Relaxed structures: GdCo2Si2

One point defect at a time was put into GdCo2Si2: Co-on-Si antisite; Co vacancy; Co-on-Gd antisite. The perfect cell has 40 atoms. Its lattice was held, and the atoms relaxed.

GdCo2Si2 (I4/mmm), spin-polarized, relaxed in r2SCAN:
{"group": "I4/mmm", "cell": {"a": 3.862, "c": 9.805}, "sites": [["Co", "4d", 0, 0.5, 0.25], ["Gd", "2a", 0, 0, 0], ["Si", "4e", 0, 0, 0.3695]]}

A neutral Co-on-Si antisite in GdCo2Si2 (I4/mmm), 40-atom cell, spin-polarized, relaxed in PBEsol:
{"group": "I4mm", "cell": {"a": 7.678, "c": 19.48}, "sites": [["Co", "2a", 0, 0, 0.6978], ["Co", "8d", 0, 0.2448, 0.6257], ["Co", "8d", 0, 0.2483, 0.1243], ["Co", "8d", 0, 0.2499, 0.3747], ["Co", "8d", 0, 0.2502, 0.8756], ["Gd", "2a", 0, 0, 0.4997], ["Gd", "2a", 0, 0, 0], ["Gd", "4b", 0, 0.5, 0.0009], ["Gd", "8c", 0.246, 0.246, 0.748], ["Si", "2a", 0, 0, 0.1854], ["Si", "2a", 0, 0, 0.3138], ["Si", "2a", 0, 0, 0.8126], ["Si", "4b", 0, 0.5, 0.1828], ["Si", "4b", 0, 0.5, 0.3148], ["Si", "8c", 0.2491, 0.2491, 0.565], ["Si", "8c", 0.2494, 0.2494, 0.4351]]}

A neutral Co-on-Si antisite in GdCo2Si2 (I4/mmm), 40-atom cell, spin-polarized, relaxed in r2SCAN (doubtful):
{"group": "I4mm", "cell": {"a": 7.724, "c": 19.61}, "sites": [["Co", "2a", 0, 0, 0.6907], ["Co", "8d", 0, 0.2488, 0.1248], ["Co", "8d", 0, 0.2497, 0.8751], ["Co", "8d", 0, 0.2498, 0.375], ["Co", "8d", 0, 0.2505, 0.6247], ["Gd", "2a", 0, 0, 0.5004], ["Gd", "2a", 0, 0, 0.9997], ["Gd", "4b", 0, 0.5, 0.0002], ["Gd", "8c", 0.2483, 0.2483, 0.7495], ["Si", "2a", 0, 0, 0.1848], ["Si", "2a", 0, 0, 0.3152], ["Si", "2a", 0, 0, 0.8125], ["Si", "4b", 0, 0.5, 0.1836], ["Si", "4b", 0, 0.5, 0.3157], ["Si", "8c", 0.2495, 0.2495, 0.0656], ["Si", "8c", 0.2498, 0.2498, 0.9346]]}

A neutral Co vacancy in GdCo2Si2 (I4/mmm), 40-atom cell, spin-polarized, relaxed in PBEsol:
{"group": "I-4m2", "cell": {"a": 7.678, "c": 19.48}, "sites": [["Co", "2a", 0, 0, 0], ["Co", "2c", 0, 0.5, 0.25], ["Co", "2d", 0, 0.5, 0.75], ["Co", "4e", 0, 0, 0.2497], ["Co", "4f", 0, 0.5, 0.5002], ["Co", "8g", 0.2442, 0.2442, 0], ["Co", "8h", 0.2493, 0.2507, 0.75], ["Gd", "8i", 0, 0.2505, 0.3753], ["Gd", "8i", 0, 0.2542, 0.8767], ["Si", "8i", 0, 0.2316, 0.5516], ["Si", "8i", 0, 0.2484, 0.0613], ["Si", "8i", 0, 0.2486, 0.6887], ["Si", "8i", 0, 0.2498, 0.1897]]}

A neutral Co vacancy in GdCo2Si2 (I4/mmm), 40-atom cell, spin-polarized, relaxed in r2SCAN:
{"group": "I-4m2", "cell": {"a": 7.724, "c": 19.61}, "sites": [["Co", "2b", 0, 0, 0.5], ["Co", "2c", 0, 0.5, 0.25], ["Co", "2d", 0, 0.5, 0.75], ["Co", "4e", 0, 0, 0.2505], ["Co", "4f", 0, 0.5, 0.5006], ["Co", "8g", 0.2449, 0.2449, 0.5], ["Co", "8h", 0.2496, 0.2504, 0.25], ["Gd", "8i", 0, 0.2499, 0.8756], ["Gd", "8i", 0, 0.2538, 0.3763], ["Si", "8i", 0, 0.2381, 0.052], ["Si", "8i", 0, 0.2479, 0.5606], ["Si", "8i", 0, 0.2485, 0.19], ["Si", "8i", 0, 0.2501, 0.6901]]}

A neutral Co-on-Gd antisite in GdCo2Si2 (I4/mmm), 40-atom cell, spin-polarized, relaxed in PBEsol:
{"group": "Imm2", "cell": {"a": 7.678, "b": 19.48, "c": 7.678}, "sites": [["Co", "2b", 0, 0.5, 0.1195], ["Co", "4d", 0, 0.123, 0.747], ["Co", "4d", 0, 0.1239, 0.2466], ["Co", "4d", 0, 0.3734, 0.2449], ["Co", "4d", 0, 0.3748, 0.7484], ["Co", "8e", 0.2464, 0.3753, 0.9965], ["Co", "8e", 0.2498, 0.1238, 0.9964], ["Gd", "2a", 0, 0, 0.4981], ["Gd", "2a", 0, 0, 0.9971], ["Gd", "2b", 0, 0.5, 0.5003], ["Gd", "8e", 0.249, 0.2507, 0.2473], ["Si", "4d", 0, 0.1832, 0.4976], ["Si", "4d", 0, 0.1842, 0.9962], ["Si", "4d", 0, 0.3131, 0.9953], ["Si", "4d", 0, 0.3155, 0.4981], ["Si", "8e", 0.2437, 0.4366, 0.244], ["Si", "8e", 0.2471, 0.436, 0.7495]]}

A neutral Co-on-Gd antisite in GdCo2Si2 (I4/mmm), 40-atom cell, spin-polarized, relaxed in r2SCAN:
{"group": "Imm2", "cell": {"a": 7.724, "b": 19.61, "c": 7.724}, "sites": [["Co", "2b", 0, 0.5, 0.1157], ["Co", "4d", 0, 0.1236, 0.7467], ["Co", "4d", 0, 0.1238, 0.2469], ["Co", "4d", 0, 0.3744, 0.2452], ["Co", "4d", 0, 0.3748, 0.7486], ["Co", "8e", 0.2477, 0.375, 0.9963], ["Co", "8e", 0.2498, 0.1237, 0.9966], ["Gd", "2a", 0, 0, 0.4979], ["Gd", "2a", 0, 0, 0.998], ["Gd", "2b", 0, 0.5, 0.5014], ["Gd", "8e", 0.2494, 0.2507, 0.2469], ["Si", "4d", 0, 0.1832, 0.4968], ["Si", "4d", 0, 0.1837, 0.997], ["Si", "4d", 0, 0.314, 0.9959], ["Si", "4d", 0, 0.3163, 0.4981], ["Si", "8e", 0.2455, 0.4357, 0.2441], ["Si", "8e", 0.247, 0.4353, 0.7498]]}
